Orthorhombic SrCaZnGa from first principles

SrCaZnGa was built from SrCaPdGa (Amm2) by replacing Pd by Zn.

Method
Our DFT code relaxed the cell in r2SCAN, with our DFT code's soft PAW datasets, plane waves to 500 eV, Gaussian smearing of 0.1 eV. A copy was also relaxed with PBEsol (our DFT code).

Computing times, on virtual CPUs of a shared AMD EPYC server
Method | k-points | One run
r2SCAN (our DFT code) | 8×8×8 | 64 s on 1 CPU
PBEsol (our DFT code) | 8×8×8 | 46 s on 1 CPU
SCAN (GPAW) | 8×8×8 | not given
HSE06 (our DFT code) | 7×7×7 | 54 s on 4 CPUs
HISS (our DFT code) | 7×7×7 | 58 s on 4 CPUs
One run is the wall time to compute the 4-atom cell from scratch, at fixed geometry with those k-points, plus any analysis of its bands, orbitals and charges, which differs between methods.

The plasma energy is the unscreened one, from the bands' slopes on the Fermi surface, which was sampled on a fine grid of its own, and not on the k-mesh. It is not the plasmon's energy, which is shifted by transitions between bands. Among metals that have been measured, Drude fits to optical data mostly come within 10% of such values for simple and noble metals. They are up to about 40% lower for transition metals and their compounds, and lower still for strongly correlated ones. The mean over directions is a root mean square. The product ρλ of resistivity and mean free path follows from the Fermi surface alone, which was sampled on a fine grid of its own, and not on the k-mesh. It assumes one mean free path λ for all electrons, and gives neither ρ nor λ by itself. The smaller it is, the less resistivity a thin film's or wire's surfaces add. As a guide to real films it is rough: among metals that have been measured, fits to resistivity against thickness match it for some, and are larger for most, at times tenfold. The mean over directions is a harmonic one.

Properties
Method | Formation energy (eV/atom) | Volume per atom (Å³) | Drude plasma energy (mean over directions), in eV | Resistivity times mean free path, ρλ (mean over directions), in 10⁻¹⁶ Ω m²
r2SCAN | −0.341 | 28.39 | 3.38 | 20.0
PBEsol | −0.298 | 27.32 | 3.23 | 19.7

It has no band gap in r2SCAN. It has none in HSE06 or HISS either.

Stability
At 0 K, PBEsol finds an imaginary vibration in a supercell of 108 atoms, which may only come from too few k-points, though PBEsol in the program VASP finds no imaginary vibration at the zone centre.

Structure
data_SrCaZnGa
_symmetry_space_group_name_H-M 'Amm2'
_symmetry_Int_Tables_number 38
_cell_length_a 4.555
_cell_length_b 4.13
_cell_length_c 12.074
_cell_angle_alpha 90
_cell_angle_beta 90
_cell_angle_gamma 90
loop_
_atom_site_label
_atom_site_fract_x
_atom_site_fract_y
_atom_site_fract_z
Ca1 0.5 0 0.2855
Ga1 0 0 0.7124
Sr1 0 0 0.9974
Zn1 0.5 0 0.5957